Relaxed structures: RbOH

Biaxial strain was applied to RbOH in the (001) plane. Positive strain is tensile. The atoms and the rest of the lattice relaxed, so that the only stress is the imposed one.

RbOH (Cmcm), unstable to distortion according to a learned potential, relaxed in PBE (VASP) (doubtful):
{"group": "Cmcm", "cell": {"a": 4.219, "b": 12.455, "c": 4.218}, "sites": [["H", "4c", 0, 0.4513, 0.25], ["O", "4c", 0, 0.3731, 0.25], ["Rb", "4c", 0, 0.1505, 0.25]]}

RbOH (Cmcm), unstable to distortion according to a learned potential, relaxed in r2SCAN (VASP):
{"group": "Cmcm", "cell": {"a": 4.166, "b": 11.674, "c": 4.147}, "sites": [["H", "4c", 0, 0.4634, 0.25], ["O", "4c", 0, 0.3806, 0.25], ["Rb", "4c", 0, 0.1461, 0.25]]}

RbOH (Cmcm), unstable to distortion according to a learned potential, relaxed in revPBE (SIESTA):
{"group": "Cmcm", "cell": {"a": 4.285, "b": 13.661, "c": 4.312}, "sites": [["H", "4c", 0, 0.4334, 0.75], ["O", "4c", 0, 0.3615, 0.75], ["Rb", "4c", 0, 0.1559, 0.75]]}

RbOH (Cmcm), -2% biaxial strain in the (001) plane, relaxed in PBE (VASP):
{"group": "Cmcm", "cell": {"a": 4.135, "b": 12.207, "c": 4.26}, "sites": [["H", "4c", 0, 0.0449, 0.25], ["O", "4c", 0, 0.1246, 0.25], ["Rb", "4c", 0, 0.3512, 0.25]]}

RbOH (Cmcm), -2% biaxial strain in the (001) plane, relaxed in revPBE (SIESTA) (doubtful: it relaxed to a cell whose proportions differ from the given one's by over 8%):
{"group": "Cmcm", "cell": {"a": 4.199, "b": 13.402, "c": 4.351}, "sites": [["H", "4c", 0, 0.437, 0.75], ["O", "4c", 0, 0.3638, 0.75], ["Rb", "4c", 0, 0.1543, 0.75]]}

RbOH (Cmcm), -1% biaxial strain in the (001) plane, relaxed in PBE (VASP):
{"group": "Cmcm", "cell": {"a": 4.177, "b": 12.332, "c": 4.239}, "sites": [["H", "4c", 0, 0.0468, 0.25], ["O", "4c", 0, 0.1258, 0.25], ["Rb", "4c", 0, 0.3504, 0.25]]}

RbOH (Cmcm), -1% biaxial strain in the (001) plane, relaxed in revPBE (SIESTA) (doubtful: it relaxed to a cell whose proportions differ from the given one's by over 8%):
{"group": "Cmcm", "cell": {"a": 4.241, "b": 13.539, "c": 4.33}, "sites": [["H", "4c", 0, 0.4351, 0.75], ["O", "4c", 0, 0.3626, 0.75], ["Rb", "4c", 0, 0.1552, 0.75]]}

RbOH (Cmcm), +1% biaxial strain in the (001) plane, relaxed in PBE (VASP):
{"group": "Cmcm", "cell": {"a": 4.262, "b": 12.581, "c": 4.199}, "sites": [["H", "4c", 0, 0.4492, 0.25], ["O", "4c", 0, 0.3718, 0.25], ["Rb", "4c", 0, 0.1514, 0.25]]}

RbOH (Cmcm), +1% biaxial strain in the (001) plane, relaxed in revPBE (SIESTA) (doubtful: it relaxed to a cell whose proportions differ from the given one's by over 8%):
{"group": "Cmcm", "cell": {"a": 4.327, "b": 13.812, "c": 4.296}, "sites": [["H", "4c", 0, 0.4314, 0.25], ["O", "4c", 0, 0.3603, 0.25], ["Rb", "4c", 0, 0.1569, 0.25]]}

RbOH (Cmcm), +2% biaxial strain in the (001) plane, relaxed in PBE (VASP) (doubtful):
{"group": "Cmcm", "cell": {"a": 4.304, "b": 12.705, "c": 4.183}, "sites": [["H", "4c", 0, 0.4471, 0.25], ["O", "4c", 0, 0.3704, 0.25], ["Rb", "4c", 0, 0.1524, 0.25]]}

RbOH (Cmcm), +2% biaxial strain in the (001) plane, relaxed in r2SCAN (VASP):
{"group": "Cmcm", "cell": {"a": 4.249, "b": 11.904, "c": 4.097}, "sites": [["H", "4c", 0, 0.46, 0.25], ["O", "4c", 0, 0.3787, 0.25], ["Rb", "4c", 0, 0.1478, 0.25]]}

RbOH (Cmcm), +2% biaxial strain in the (001) plane, relaxed in revPBE (SIESTA) (doubtful: it relaxed to a cell whose proportions differ from the given one's by over 8%):
{"group": "Cmcm", "cell": {"a": 4.37, "b": 13.949, "c": 4.281}, "sites": [["H", "4c", 0, 0.4295, 0.25], ["O", "4c", 0, 0.359, 0.25], ["Rb", "4c", 0, 0.1578, 0.25]]}

RbOH (Cmcm), +2% biaxial strain in the (001) plane, other dimensions held, relaxed in PBE (VASP):
{"group": "Cmcm", "cell": {"a": 4.304, "b": 12.705, "c": 4.218}, "sites": [["H", "4c", 0, 0.4466, 0.25], ["O", "4c", 0, 0.37, 0.25], ["Rb", "4c", 0, 0.1524, 0.25]]}

RbOH (Cmcm), +2% biaxial strain in the (001) plane, other dimensions held, relaxed in revPBE (SIESTA) (doubtful: it relaxed to a cell whose proportions differ from the given one's by over 8%):
{"group": "Cmcm", "cell": {"a": 4.37, "b": 13.949, "c": 4.311}, "sites": [["H", "4c", 0, 0.4292, 0.25], ["O", "4c", 0, 0.3587, 0.25], ["Rb", "4c", 0, 0.1579, 0.25]]}
